Relaxed structures: TiPt3S4Se4

In TiPt3S4Se4 at 1 GPa, every Pt atom was replaced by Ge or Zr. Each began in the structure of TiPt3S4Se4, and the atoms and the lattice relaxed at 1 GPa within its symmetry.

TiPt3S4Se4 (P3m1), at 1 GPa, relaxed in BEEF-vdW (VASP):
{"group": "P3m1", "cell": {"a": 3.642, "c": 22.146}, "sites": [["Pt", "1a", 0, 0, 0.244], ["Pt", "1a", 0, 0, 0.5009], ["Pt", "1a", 0, 0, 0.9995], ["S", "1b", "1/3", "2/3", 0.0539], ["S", "1b", "1/3", "2/3", 0.8153], ["S", "1c", "2/3", "1/3", 0.6956], ["S", "1c", "2/3", "1/3", 0.9449], ["Se", "1b", "1/3", "2/3", 0.3068], ["Se", "1b", "1/3", "2/3", 0.5638], ["Se", "1c", "2/3", "1/3", 0.1813], ["Se", "1c", "2/3", "1/3", 0.4383], ["Ti", "1a", 0, 0, 0.7558]]}

TiGe3S4Se4 (P3m1), at 1 GPa, relaxed in r2SCAN+D3(BJ) (VASP):
{"group": "P3m1", "cell": {"a": 3.488, "c": 23.327}, "sites": [["Ge", "1a", 0, 0, 0.2447], ["Ge", "1a", 0, 0, 0.5068], ["Ge", "1a", 0, 0, 0.9931], ["S", "1b", "1/3", "2/3", 0.0514], ["S", "1b", "1/3", "2/3", 0.8139], ["S", "1c", "2/3", "1/3", 0.6965], ["S", "1c", "2/3", "1/3", 0.9352], ["Se", "1b", "1/3", "2/3", 0.3097], ["Se", "1b", "1/3", "2/3", 0.5715], ["Se", "1c", "2/3", "1/3", 0.18], ["Se", "1c", "2/3", "1/3", 0.4418], ["Ti", "1a", 0, 0, 0.7553]]}

TiGe3S4Se4 (P3m1), at 1 GPa, relaxed in rev-vdW-DF2 (Quantum ESPRESSO):
{"group": "P3m1", "cell": {"a": 3.501, "c": 23.233}, "sites": [["Ge", "1a", 0, 0, 0.2442], ["Ge", "1a", 0, 0, 0.5073], ["Ge", "1a", 0, 0, 0.9925], ["S", "1b", "1/3", "2/3", 0.0524], ["S", "1b", "1/3", "2/3", 0.815], ["S", "1c", "2/3", "1/3", 0.6964], ["S", "1c", "2/3", "1/3", 0.9332], ["Se", "1b", "1/3", "2/3", 0.3115], ["Se", "1b", "1/3", "2/3", 0.5738], ["Se", "1c", "2/3", "1/3", 0.1776], ["Se", "1c", "2/3", "1/3", 0.44], ["Ti", "1a", 0, 0, 0.756]]}

TiGe3S4Se4 (P3m1), at 1 GPa, relaxed in BEEF-vdW (VASP):
{"group": "P3m1", "cell": {"a": 3.537, "c": 24.37}, "sites": [["Ge", "1a", 0, 0, 0.2461], ["Ge", "1a", 0, 0, 0.5063], ["Ge", "1a", 0, 0, 0.9934], ["S", "1b", "1/3", "2/3", 0.05], ["S", "1b", "1/3", "2/3", 0.8102], ["S", "1c", "2/3", "1/3", 0.6978], ["S", "1c", "2/3", "1/3", 0.9372], ["Se", "1b", "1/3", "2/3", 0.3099], ["Se", "1b", "1/3", "2/3", 0.5696], ["Se", "1c", "2/3", "1/3", 0.1827], ["Se", "1c", "2/3", "1/3", 0.4425], ["Ti", "1a", 0, 0, 0.7542]]}

TiZr3S4Se4 (P3m1), at 1 GPa, relaxed in r2SCAN+D3(BJ) (VASP):
{"group": "P3m1", "cell": {"a": 3.651, "c": 23.387}, "sites": [["S", "1b", "1/3", "2/3", 0.0536], ["S", "1b", "1/3", "2/3", 0.8096], ["S", "1c", "2/3", "1/3", 0.6988], ["S", "1c", "2/3", "1/3", 0.93], ["Se", "1b", "1/3", "2/3", 0.315], ["Se", "1b", "1/3", "2/3", 0.5776], ["Se", "1c", "2/3", "1/3", 0.1764], ["Se", "1c", "2/3", "1/3", 0.439], ["Ti", "1a", 0, 0, 0.7543], ["Zr", "1a", 0, 0, 0.2456], ["Zr", "1a", 0, 0, 0.5084], ["Zr", "1a", 0, 0, 0.9917]]}

TiZr3S4Se4 (P3m1), at 1 GPa, relaxed in rev-vdW-DF2 (Quantum ESPRESSO):
{"group": "P3m1", "cell": {"a": 3.63, "c": 23.383}, "sites": [["S", "1b", "1/3", "2/3", 0.0546], ["S", "1b", "1/3", "2/3", 0.8107], ["S", "1c", "2/3", "1/3", 0.6979], ["S", "1c", "2/3", "1/3", 0.929], ["Se", "1b", "1/3", "2/3", 0.3161], ["Se", "1b", "1/3", "2/3", 0.579], ["Se", "1c", "2/3", "1/3", 0.175], ["Se", "1c", "2/3", "1/3", 0.4378], ["Ti", "1a", 0, 0, 0.7545], ["Zr", "1a", 0, 0, 0.2454], ["Zr", "1a", 0, 0, 0.5085], ["Zr", "1a", 0, 0, 0.9916]]}

TiZr3S4Se4 (P3m1), at 1 GPa, relaxed in BEEF-vdW (VASP):
{"group": "P3m1", "cell": {"a": 3.673, "c": 24.438}, "sites": [["S", "1b", "1/3", "2/3", 0.0526], ["S", "1b", "1/3", "2/3", 0.806], ["S", "1c", "2/3", "1/3", 0.6989], ["S", "1c", "2/3", "1/3", 0.9336], ["Se", "1b", "1/3", "2/3", 0.3146], ["Se", "1b", "1/3", "2/3", 0.5745], ["Se", "1c", "2/3", "1/3", 0.18], ["Se", "1c", "2/3", "1/3", 0.4399], ["Ti", "1a", 0, 0, 0.7526], ["Zr", "1a", 0, 0, 0.2472], ["Zr", "1a", 0, 0, 0.5073], ["Zr", "1a", 0, 0, 0.9929]]}
